Relaxed structures: Mg3RhCu2

Films of Mg3RhCu2 with (10-10) faces were cut to different thicknesses. Each has the bulk's composition, and bare surfaces. Indices refer to the conventional cell of the ordered crystal (P-3m1). On the cubic axes of the simpler crystal in which Cu and Rh aren't told apart, (10-10) is of the type {211}. The in-plane lattice was held at the bulk's, and all atoms relaxed.

Mg3RhCu2 (P-3m1), relaxed in r2SCAN+D3(BJ)-ATM:
{"group": "P-3m1", "cell": {"a": 4.366, "c": 5.37}, "sites": [["Cu", "2d", "1/3", "2/3", 0.8221], ["Mg", "1a", 0, 0, 0], ["Mg", "2d", "1/3", "2/3", 0.3318], ["Rh", "1b", 0, 0, 0.5]]}

The (10-10) surface of Mg3RhCu2 (P-3m1), 3.8 Å film, relaxed in r2SCAN:
6
Lattice="4.3875 0 0 0 5.3988 0 0 0 15.5257" pbc="T T F"
Mg 0 1.944 6.3
Cu 0 4.406 6.958
Mg 2.194 0 7.763
Rh 2.194 2.699 7.763
Cu 0 0.993 8.568
Mg 0 3.455 9.226

The (10-10) surface of Mg3RhCu2 (P-3m1), 3.8 Å film, relaxed in PBEsol:
6
Lattice="4.3747 0 0 0 5.3844 0 0 0 15.5257" pbc="T T F"
Mg 0 1.927 6.277
Cu 0 4.375 6.969
Mg 2.187 0 7.763
Rh 2.187 2.692 7.763
Cu 0 1.01 8.557
Mg 0 3.457 9.249

The (10-10) surface of Mg3RhCu2 (P-3m1), 3.8 Å film, relaxed in r2SCAN+D3(BJ)-ATM:
6
Lattice="4.3654 0 0 0 5.3712 0 0 0 15.5257" pbc="T T F"
Mg 0 1.916 6.296
Cu 0 4.378 6.95
Mg 2.183 0 7.763
Rh 2.183 2.686 7.763
Cu 0 0.994 8.576
Mg 0 3.455 9.23

The (10-10) surface of Mg3RhCu2 (P-3m1), 7.6 Å film, relaxed in r2SCAN:
12
Lattice="4.3875 0 0 0 5.3988 0 0 0 19.3142" pbc="T T F"
Mg 0 2.22 6.472
Cu 0 4.736 7.061
Mg 2.194 0.576 7.523
Rh 2.194 3.298 7.682
Mg 0 3.399 9.209
Cu 0 0.653 9.255
Mg 2.194 2 10.105
Cu 2.194 4.746 10.059
Rh 0 2.101 11.632
Mg 0 4.823 11.791
Cu 2.194 0.663 12.253
Mg 2.194 3.179 12.843

The (10-10) surface of Mg3RhCu2 (P-3m1), 7.6 Å film, relaxed in PBEsol:
12
Lattice="4.3747 0 0 0 5.3844 0 0 0 19.3142" pbc="T T F"
Mg 0 2.334 6.416
Cu 0 4.815 7.109
Mg 2.187 0.701 7.514
Rh 2.187 3.402 7.67
Mg 0 3.353 9.186
Cu 0 0.623 9.327
Cu 2.187 4.762 9.987
Mg 2.187 2.031 10.128
Rh 0 1.982 11.644
Mg 0 4.683 11.8
Cu 2.187 0.569 12.205
Mg 2.187 3.051 12.899

The (10-10) surface of Mg3RhCu2 (P-3m1), 7.6 Å film, relaxed in r2SCAN+D3(BJ)-ATM:
12
Lattice="4.3654 0 0 0 5.3712 0 0 0 19.3142" pbc="T T F"
Mg 0 2.185 6.475
Cu 0 4.699 7.053
Mg 2.183 0.556 7.54
Rh 2.183 3.262 7.686
Cu 0 0.657 9.244
Mg 0 3.386 9.209
Mg 2.183 1.985 10.106
Cu 2.183 4.715 10.07
Rh 0 2.109 11.628
Mg 0 4.816 11.774
Cu 2.183 0.672 12.262
Mg 2.183 3.186 12.839

The (10-10) surface of Mg3RhCu2 (P-3m1), 11.4 Å film, relaxed in r2SCAN:
18
Lattice="4.3875 0 0 0 5.3988 0 0 0 23.1028" pbc="T T F"
Mg 0 1.923 6.512
Cu 0 4.488 6.836
Mg 2.194 0.142 7.666
Rh 2.194 2.862 7.759
Cu 0 0.918 8.988
Mg 0 3.575 9.121
Mg 2.194 1.814 10.269
Cu 2.194 4.495 10.288
Mg 0 0 11.551
Rh 0 2.699 11.551
Cu 2.194 0.904 12.815
Mg 2.194 3.585 12.833
Mg 0 1.824 13.982
Cu 0 4.481 14.114
Rh 2.194 2.537 15.343
Mg 2.194 5.257 15.437
Cu 0 0.91 16.267
Mg 0 3.476 16.591

The (10-10) surface of Mg3RhCu2 (P-3m1), 11.4 Å film, relaxed in PBEsol:
18
Lattice="4.3747 0 0 0 5.3844 0 0 0 23.1028" pbc="T T F"
Mg 0 1.918 6.511
Cu 0 4.474 6.848
Mg 2.187 0.153 7.671
Rh 2.187 2.868 7.769
Cu 0 0.929 8.992
Mg 0 3.574 9.13
Mg 2.187 1.803 10.271
Cu 2.187 4.471 10.292
Mg 0 0 11.551
Rh 0 2.692 11.551
Cu 2.187 0.914 12.811
Mg 2.187 3.581 12.832
Mg 0 1.811 13.973
Cu 0 4.455 14.111
Rh 2.187 2.516 15.334
Mg 2.187 5.232 15.432
Cu 0 0.911 16.255
Mg 0 3.467 16.591

The (10-10) surface of Mg3RhCu2 (P-3m1), 11.4 Å film, relaxed in r2SCAN+D3(BJ)-ATM:
18
Lattice="4.3654 0 0 0 5.3712 0 0 0 23.1028" pbc="T T F"
Mg 0 1.894 6.518
Cu 0 4.452 6.84
Mg 2.183 0.13 7.685
Rh 2.183 2.835 7.77
Cu 0 0.915 9.002
Mg 0 3.558 9.127
Mg 2.183 1.802 10.275
Cu 2.183 4.472 10.297
Mg 0 0 11.551
Rh 0 2.686 11.551
Cu 2.183 0.899 12.806
Mg 2.183 3.569 12.828
Mg 0 1.813 13.975
Cu 0 4.456 14.101
Rh 2.183 2.536 15.333
Mg 2.183 5.241 15.418
Cu 0 0.919 16.262
Mg 0 3.477 16.585

The (10-10) surface of Mg3RhCu2 (P-3m1), 15.2 Å film, relaxed in r2SCAN:
24
Lattice="4.3875 0 0 0 5.3988 0 0 0 26.8913" pbc="T T F"
Mg 0 1.957 6.495
Cu 0 4.509 6.875
Mg 2.194 0.213 7.611
Rh 2.194 2.932 7.725
Cu 0 0.874 8.997
Mg 0 3.545 9.156
Mg 2.194 1.875 10.24
Cu 2.194 4.577 10.198
Mg 0 0.004 11.576
Rh 0 2.677 11.623
Cu 2.194 1.057 12.768
Mg 2.194 3.679 12.765
Mg 0 1.719 14.126
Cu 0 4.342 14.123
Rh 2.194 2.722 15.268
Mg 2.194 5.394 15.315
Cu 0 0.822 16.694
Mg 0 3.524 16.651
Mg 2.194 1.854 17.736
Cu 2.194 4.525 17.894
Rh 0 2.467 19.166
Mg 0 5.185 19.281
Cu 2.194 0.89 20.016
Mg 2.194 3.442 20.397

The (10-10) surface of Mg3RhCu2 (P-3m1), 15.2 Å film, relaxed in PBEsol:
24
Lattice="4.3747 0 0 0 5.3844 0 0 0 26.8913" pbc="T T F"
Mg 0 2.008 6.508
Cu 0 4.544 6.937
Mg 2.187 0.298 7.598
Rh 2.187 3.011 7.738
Cu 0 0.856 9.021
Mg 0 3.524 9.196
Mg 2.187 1.895 10.247
Cu 2.187 4.603 10.154
Mg 0 0.008 11.583
Rh 0 2.662 11.668
Mg 2.187 3.722 12.74
Cu 2.187 1.115 12.772
Cu 0 4.269 14.12
Mg 0 1.662 14.151
Rh 2.187 2.722 15.224
Mg 2.187 5.377 15.308
Mg 0 3.49 16.644
Cu 0 0.782 16.737
Mg 2.187 1.861 17.695
Cu 2.187 4.528 17.871
Rh 0 2.373 19.154
Mg 0 5.087 19.293
Cu 2.187 0.841 19.955
Mg 2.187 3.377 20.383

The (10-10) surface of Mg3RhCu2 (P-3m1), 15.2 Å film, relaxed in r2SCAN+D3(BJ)-ATM:
24
Lattice="4.3654 0 0 0 5.3712 0 0 0 26.8913" pbc="T T F"
Mg 0 1.908 6.507
Cu 0 4.454 6.879
Mg 2.183 0.177 7.644
Rh 2.183 2.88 7.744
Cu 0 0.866 9.016
Mg 0 3.522 9.164
Cu 2.183 4.537 10.223
Mg 2.183 1.85 10.255
Mg 0 0 11.582
Rh 0 2.662 11.624
Cu 2.183 1.038 12.774
Mg 2.183 3.655 12.772
Mg 0 1.716 14.119
Cu 0 4.333 14.118
Mg 2.183 0 15.309
Rh 2.183 2.709 15.267
Mg 0 3.521 16.636
Cu 0 0.834 16.669
Mg 2.183 1.849 17.727
Cu 2.183 4.505 17.875
Rh 0 2.491 19.147
Mg 0 5.194 19.247
Cu 2.183 0.917 20.012
Mg 2.183 3.464 20.384
